Relaxed structures: Y2SiGe

In Y2SiGe, every Ge atom was replaced by Al or Pb. Each began in the structure of Y2SiGe, and the atoms and the lattice relaxed within its symmetry.

Y2SiGe (Amm2), relaxed in r2SCAN (VASP):
{"group": "Amm2", "cell": {"a": 3.888, "b": 4.287, "c": 10.645}, "sites": [["Ge", "2b", 0.5, 0, 0.4207], ["Si", "2a", 0, 0, 0.5804], ["Y", "2a", 0, 0, 0.8595], ["Y", "2b", 0.5, 0, 0.1394]]}

Y2SiGe (Amm2), relaxed in PBEsol (GPAW):
{"group": "Amm2", "cell": {"a": 3.853, "b": 4.239, "c": 10.54}, "sites": [["Ge", "2b", 0.5, 0, 0.4201], ["Si", "2a", 0, 0, 0.581], ["Y", "2a", 0, 0, 0.8597], ["Y", "2b", 0.5, 0, 0.1392]]}

Y2SiGe (Amm2), relaxed in optB86b-vdW (VASP):
{"group": "Amm2", "cell": {"a": 3.888, "b": 4.263, "c": 10.613}, "sites": [["Ge", "2b", 0.5, 0, 0.4189], ["Si", "2a", 0, 0, 0.5823], ["Y", "2a", 0, 0, 0.8598], ["Y", "2b", 0.5, 0, 0.139]]}

Y2SiGe (Amm2), relaxed in MS1 (VASP):
{"group": "Amm2", "cell": {"a": 3.876, "b": 4.304, "c": 10.658}, "sites": [["Ge", "2b", 0.5, 0, 0.4192], ["Si", "2a", 0, 0, 0.5806], ["Y", "2a", 0, 0, 0.8606], ["Y", "2b", 0.5, 0, 0.1396]]}

Y2SiGe (Amm2), relaxed in WC (SIESTA):
{"group": "Amm2", "cell": {"a": 3.87, "b": 4.24, "c": 10.555}, "sites": [["Ge", "2b", 0.5, 0, 0.4195], ["Si", "2a", 0, 0, 0.5818], ["Y", "2a", 0, 0, 0.8594], ["Y", "2b", 0.5, 0, 0.1392]]}

Y2AlSi (Amm2), relaxed in PBEsol (GPAW):
{"group": "Amm2", "cell": {"a": 3.953, "b": 4.286, "c": 10.749}, "sites": [["Al", "2b", 0.5, 0, 0.4272], ["Si", "2a", 0, 0, 0.5753], ["Y", "2a", 0, 0, 0.8574], ["Y", "2b", 0.5, 0, 0.1401]]}

Y2AlSi (Amm2), relaxed in optB86b-vdW (VASP):
{"group": "Amm2", "cell": {"a": 3.967, "b": 4.315, "c": 10.786}, "sites": [["Al", "2b", 0.5, 0, 0.4269], ["Si", "2a", 0, 0, 0.5755], ["Y", "2a", 0, 0, 0.8573], ["Y", "2b", 0.5, 0, 0.1402]]}

Y2AlSi (Amm2), relaxed in MS1 (VASP):
{"group": "Amm2", "cell": {"a": 3.983, "b": 4.368, "c": 10.857}, "sites": [["Al", "2b", 0.5, 0, 0.4281], ["Si", "2a", 0, 0, 0.5742], ["Y", "2a", 0, 0, 0.8576], ["Y", "2b", 0.5, 0, 0.1401]]}

Y2AlSi (Amm2), relaxed in WC (SIESTA):
{"group": "Amm2", "cell": {"a": 3.963, "b": 4.284, "c": 10.752}, "sites": [["Al", "2b", 0.5, 0, 0.4269], ["Si", "2a", 0, 0, 0.5757], ["Y", "2a", 0, 0, 0.8572], ["Y", "2b", 0.5, 0, 0.1402]]}

Y2PbSi (Amm2), relaxed in PBEsol (GPAW):
{"group": "Amm2", "cell": {"a": 4.067, "b": 4.372, "c": 11.021}, "sites": [["Pb", "2b", 0.5, 0, 0.4154], ["Si", "2a", 0, 0, 0.594], ["Y", "2a", 0, 0, 0.8562], ["Y", "2b", 0.5, 0, 0.1344]]}

Y2PbSi (Amm2), relaxed in optB86b-vdW (VASP):
{"group": "Amm2", "cell": {"a": 4.115, "b": 4.389, "c": 11.112}, "sites": [["Pb", "2b", 0.5, 0, 0.4131], ["Si", "2a", 0, 0, 0.5961], ["Y", "2a", 0, 0, 0.8572], ["Y", "2b", 0.5, 0, 0.1336]]}

Y2PbSi (Amm2), relaxed in MS1 (VASP):
{"group": "Amm2", "cell": {"a": 4.126, "b": 4.411, "c": 11.173}, "sites": [["Pb", "2b", 0.5, 0, 0.4145], ["Si", "2a", 0, 0, 0.5945], ["Y", "2a", 0, 0, 0.8568], ["Y", "2b", 0.5, 0, 0.1341]]}

Y2PbSi (Amm2), relaxed in WC (SIESTA):
{"group": "Amm2", "cell": {"a": 4.094, "b": 4.378, "c": 11.068}, "sites": [["Pb", "2b", 0.5, 0, 0.4142], ["Si", "2a", 0, 0, 0.5955], ["Y", "2a", 0, 0, 0.8561], ["Y", "2b", 0.5, 0, 0.1342]]}

Y2PbSi (Amm2), held on the lattice of Y2SiGe, relaxed in r2SCAN (VASP):
{"group": "Amm2", "cell": {"a": 3.888, "b": 4.287, "c": 10.645}, "sites": [["Pb", "2b", 0.5, 0, 0.4159], ["Si", "2a", 0, 0, 0.5935], ["Y", "2a", 0, 0, 0.8552], ["Y", "2b", 0.5, 0, 0.1354]]}

Y2PbSi (Amm2), held on the lattice of Y2SiGe, relaxed in PBEsol (GPAW):
{"group": "Amm2", "cell": {"a": 3.853, "b": 4.239, "c": 10.54}, "sites": [["Pb", "2b", 0.5, 0, 0.4158], ["Si", "2a", 0, 0, 0.5936], ["Y", "2a", 0, 0, 0.8552], ["Y", "2b", 0.5, 0, 0.1354]]}

Y2PbSi (Amm2), held on the lattice of Y2SiGe, relaxed in optB86b-vdW (VASP):
{"group": "Amm2", "cell": {"a": 3.888, "b": 4.263, "c": 10.613}, "sites": [["Pb", "2b", 0.5, 0, 0.4138], ["Si", "2a", 0, 0, 0.5954], ["Y", "2a", 0, 0, 0.8562], ["Y", "2b", 0.5, 0, 0.1346]]}

Y2PbSi (Amm2), held on the lattice of Y2SiGe, relaxed in MS1 (VASP):
{"group": "Amm2", "cell": {"a": 3.875, "b": 4.305, "c": 10.658}, "sites": [["Pb", "2b", 0.5, 0, 0.4156], ["Si", "2a", 0, 0, 0.5937], ["Y", "2a", 0, 0, 0.8556], ["Y", "2b", 0.5, 0, 0.1352]]}

Y2PbSi (Amm2), held on the lattice of Y2SiGe, relaxed in WC (SIESTA):
{"group": "Amm2", "cell": {"a": 3.87, "b": 4.24, "c": 10.555}, "sites": [["Pb", "2b", 0.5, 0, 0.4148], ["Si", "2a", 0, 0, 0.5948], ["Y", "2a", 0, 0, 0.8551], ["Y", "2b", 0.5, 0, 0.1352]]}
